Relaxed structures: HfWO5

One point defect at a time was put into HfWO5: O vacancy (site 3 of 5); O vacancy (site 5 of 5); W interstitial. The perfect cell has 28 atoms. Its lattice was held, and the atoms relaxed.

A neutral O vacancy (site 3 of 5) in HfWO5 (Pm), 28-atom cell, relaxed in PBEsol (Quantum ESPRESSO):
27
Lattice="-7.5838 0 0 3.7919 5.9513 3.8505 0 7.1371 -3.817" pbc="T T T"
O 0 6.505 -3.155
O -3.792 6.281 -2.679
O -5.651 8.26 -2.696
O -1.932 8.26 -2.696
W 0 8.436 -2.731
W -3.792 8.332 -2.473
Hf 0 5.405 -1.487
Hf -3.792 5.271 -0.901
O 0 7.57 -0.765
O -1.913 11.231 -0.758
O 1.913 11.231 -0.758
Hf 0 11.725 -0.791
O 0 1.756 -0.709
O -5.809 5.178 -0.686
O -1.774 5.178 -0.686
O -3.792 7.806 -0.696
O -3.792 3.028 1.041
W 0 7.858 1.109
O -3.792 5.84 1.157
O -1.884 7.782 1.165
O 1.884 7.782 1.165
W -3.792 7.87 1.247
O -3.792 9.711 1.208
O 0 9.545 1.727
O 0 2.953 1.75
O 0 6.507 2.41
Hf -3.792 4.413 2.575

A neutral O vacancy (site 5 of 5) in HfWO5 (Pm), 28-atom cell, relaxed in PBEsol (Quantum ESPRESSO):
27
Lattice="-7.5838 0 0 3.7919 5.9513 3.8505 0 7.1371 -3.817" pbc="T T T"
O 0 6.16 -2.943
O -3.792 6.551 -2.698
W 0 7.991 -2.71
O -5.825 8.588 -2.596
W -3.792 8.576 -2.574
O -1.759 8.588 -2.596
Hf -3.792 5.176 -1.201
Hf 0 5.282 -1
O -1.852 11.448 -0.977
O 1.852 11.448 -0.977
O -5.683 4.849 -0.852
O -1.9 4.849 -0.852
O 0 7.507 -0.775
O -3.792 8.265 -0.689
O -3.792 5.842 0.777
O 0 5.669 1.02
O -3.792 3.213 1.124
O -1.885 7.655 1.15
O 1.885 7.655 1.15
W -3.792 7.796 1.139
W 0 7.689 1.174
O 0 9.476 1.438
O -3.792 9.398 1.896
Hf -3.792 4.769 2.504
Hf 0 4.982 2.908
O -3.792 6.854 3.018
O 0 7.078 3.097

A neutral W interstitial in HfWO5 (Pm), 28-atom cell, relaxed in PBEsol (Quantum ESPRESSO):
29
Lattice="-7.5838 0 0 3.7919 5.9513 3.8505 0 7.1371 -3.817" pbc="T T T"
O -3.96 6.422 -2.956
O 0.168 6.422 -2.956
O -1.896 8.656 -2.756
W -3.741 8.336 -2.641
W -0.051 8.336 -2.641
O -5.688 8.187 -1.911
O -4.135 9.966 -1.709
O 0.343 9.966 -1.709
Hf -3.78 5.313 -1.212
Hf -0.012 5.313 -1.212
O -5.688 4.752 -1.058
O -1.896 4.807 -0.887
O -3.417 7.436 -0.856
O -0.375 7.436 -0.856
O 1.896 11.483 -0.495
W 1.896 9.498 -0.327
O -3.872 5.732 0.893
O 0.08 5.732 0.893
O 1.896 7.747 0.915
W -3.746 7.769 1.03
W -0.046 7.769 1.03
O -4.119 9.667 1.101
O 0.327 9.667 1.101
O -1.896 7.945 1.243
O -1.896 4.345 2.681
Hf -3.744 4.85 2.683
Hf -0.048 4.85 2.683
O -3.745 7.13 3.043
O -0.047 7.13 3.043
